Relaxed structures: Zr3SSe5

In Zr3SSe5 at 2 GPa, every Zr atom was replaced by Ti, Sn or Hf. Each began in the structure of Zr3SSe5, and the atoms and the lattice relaxed at 2 GPa within its symmetry.

Ti3SSe5 (P3m1), at 2 GPa, relaxed in r2SCAN+D3(BJ):
{"group": "P3m1", "cell": {"a": 3.48, "c": 17.404}, "sites": [["S", "1b", "1/3", "2/3", 0.0834], ["Se", "1b", "1/3", "2/3", 0.4179], ["Se", "1b", "1/3", "2/3", 0.7556], ["Se", "1c", "2/3", "1/3", 0.2418], ["Se", "1c", "2/3", "1/3", 0.5795], ["Se", "1c", "2/3", "1/3", 0.9171], ["Ti", "1a", 0, 0, 0.0072], ["Ti", "1a", 0, 0, 0.3298], ["Ti", "1a", 0, 0, 0.6676]]}

Ti3SSe5 (P3m1), at 2 GPa, relaxed in rVV10:
{"group": "P3m1", "cell": {"a": 3.521, "c": 17.575}, "sites": [["S", "1b", "1/3", "2/3", 0.0839], ["Se", "1b", "1/3", "2/3", 0.4186], ["Se", "1b", "1/3", "2/3", 0.7564], ["Se", "1c", "2/3", "1/3", 0.241], ["Se", "1c", "2/3", "1/3", 0.5786], ["Se", "1c", "2/3", "1/3", 0.9164], ["Ti", "1a", 0, 0, 0.0078], ["Ti", "1a", 0, 0, 0.3297], ["Ti", "1a", 0, 0, 0.6676]]}

Sn3SSe5 (P3m1), at 2 GPa, relaxed in r2SCAN+D3(BJ):
{"group": "P3m1", "cell": {"a": 3.768, "c": 17.747}, "sites": [["S", "1b", "1/3", "2/3", 0.086], ["Se", "1b", "1/3", "2/3", 0.4185], ["Se", "1b", "1/3", "2/3", 0.7567], ["Se", "1c", "2/3", "1/3", 0.2405], ["Se", "1c", "2/3", "1/3", 0.5785], ["Se", "1c", "2/3", "1/3", 0.9172], ["Sn", "1a", 0, 0, 0.0058], ["Sn", "1a", 0, 0, 0.3293], ["Sn", "1a", 0, 0, 0.6675]]}

Sn3SSe5 (P3m1), at 2 GPa, relaxed in rVV10:
{"group": "P3m1", "cell": {"a": 3.873, "c": 17.376}, "sites": [["S", "1b", "1/3", "2/3", 0.0899], ["Se", "1b", "1/3", "2/3", 0.4219], ["Se", "1b", "1/3", "2/3", 0.7607], ["Se", "1c", "2/3", "1/3", 0.2362], ["Se", "1c", "2/3", "1/3", 0.5746], ["Se", "1c", "2/3", "1/3", 0.914], ["Sn", "1a", 0, 0, 0.0064], ["Sn", "1a", 0, 0, 0.3287], ["Sn", "1a", 0, 0, 0.6676]]}

Hf3SSe5 (P3m1), at 2 GPa, relaxed in r2SCAN+D3(BJ):
{"group": "P3m1", "cell": {"a": 3.696, "c": 17.825}, "sites": [["Hf", "1a", 0, 0, 0.0062], ["Hf", "1a", 0, 0, 0.3303], ["Hf", "1a", 0, 0, 0.6676], ["S", "1b", "1/3", "2/3", 0.0832], ["Se", "1b", "1/3", "2/3", 0.4184], ["Se", "1b", "1/3", "2/3", 0.7557], ["Se", "1c", "2/3", "1/3", 0.2423], ["Se", "1c", "2/3", "1/3", 0.5795], ["Se", "1c", "2/3", "1/3", 0.9169]]}

Hf3SSe5 (P3m1), at 2 GPa, relaxed in rVV10:
{"group": "P3m1", "cell": {"a": 3.735, "c": 17.893}, "sites": [["Hf", "1a", 0, 0, 0.0067], ["Hf", "1a", 0, 0, 0.3301], ["Hf", "1a", 0, 0, 0.6677], ["S", "1b", "1/3", "2/3", 0.0842], ["Se", "1b", "1/3", "2/3", 0.4196], ["Se", "1b", "1/3", "2/3", 0.7572], ["Se", "1c", "2/3", "1/3", 0.2406], ["Se", "1c", "2/3", "1/3", 0.5782], ["Se", "1c", "2/3", "1/3", 0.9158]]}
